Sc4IrPt2Zn (R-3m)

Sc4IrPt2Zn was built from Sc4IrCu2Zn (R-3m) by replacing Cu by Pt.

The DFT code relaxed the cell in r2SCAN, with the DFT code's soft PAW datasets, plane waves to 500 eV, Gaussian smearing of 0.1 eV. A copy was also relaxed with the hybrid HSE06, PBEsol and the machine-learned potential PET-OMAD-S.

Computing times, on virtual CPUs of a shared AMD EPYC server
Method | k-points | One run
r2SCAN | 10×10×10 | 1.7 min on 1 CPU
PBEsol | 10×10×10 | 65 s on 1 CPU
HSE06 | 8×8×8 | 42 s on 12 CPUs
PET-OMAD-S | n/a | under 1 s on 1 CPU
One run is the wall time to compute the 8-atom cell from scratch, at fixed geometry with those k-points, plus any analysis of its bands, orbitals and charges, which differs between methods.

HSE06 tends to make a metal's bands too wide and its moments too large, so a GGA is often nearer to measurement. The density of states is a broadened average over interpolated bands, and can be 20% or more from the value at the Fermi level itself.

Formation energy (eV/atom): r2SCAN gives −1.073, HSE06 gives −1.124, PBEsol gives −0.972, PET-OMAD-S gives −0.982
Volume per atom (Å³): r2SCAN gives 17.55, HSE06 gives 17.60, PBEsol gives 17.16, PET-OMAD-S gives 17.13
Bulk modulus (GPa): PET-OMAD-S gives 128
Density of states at E_F (states/eV per atom): r2SCAN gives 0.49, HSE06 gives 0.38, PBEsol gives 0.57

It has no band gap in r2SCAN. It has none in HSE06 either.

At 0 K, PET-OMAD-S finds no imaginary vibration in a supercell of 64 atoms.

The crystal is trigonal (R-3m). Its primitive cell in POSCAR format:
Sc4IrPt2Zn
1.0
-4.6239 0 0
2.312 -4.0044 0
2.312 1.3348 7.5844
Sc Pt Zn Ir
4 2 1 1
Direct
0.2448 0.1224 0.3671
0.7552 0.8776 0.6329
0.7453 0.3726 0.1179
0.2547 0.6274 0.8821
0.4978 0.2489 0.7466
0.5022 0.7511 0.2534
0 0.5 0.5
0 0 0